Relaxed structures: SrCaFeNbO6

Hydrostatic pressure was applied to SrCaFeNbO6. The atoms and the lattice relaxed at each pressure.

SrCaFeNbO6 (F-43m), at 5 GPa, spin-polarized, relaxed in PBE (VASP):
{"group": "F-43m", "cell": {"a": 7.714}, "sites": [["Ca", "4d", 0.25, 0.25, 0.75], ["Fe", "4a", 0, 0, 0], ["Nb", "4b", 0, 0, 0.5], ["O", "24f", 0, 0, 0.2451], ["Sr", "4c", 0.25, 0.25, 0.25]]}

SrCaFeNbO6 (F-43m), at 10 GPa, spin-polarized, relaxed in PBE (VASP):
{"group": "F-43m", "cell": {"a": 7.653}, "sites": [["Ca", "4d", 0.25, 0.25, 0.75], ["Fe", "4a", 0, 0, 0], ["Nb", "4b", 0, 0, 0.5], ["O", "24f", 0, 0, 0.2447], ["Sr", "4c", 0.25, 0.25, 0.25]]}

SrCaFeNbO6 (F-43m), at 20 GPa, spin-polarized, relaxed in PBE (VASP):
{"group": "F-43m", "cell": {"a": 7.548}, "sites": [["Ca", "4d", 0.25, 0.25, 0.75], ["Fe", "4a", 0, 0, 0], ["Nb", "4b", 0, 0, 0.5], ["O", "24f", 0, 0, 0.244], ["Sr", "4c", 0.25, 0.25, 0.25]]}
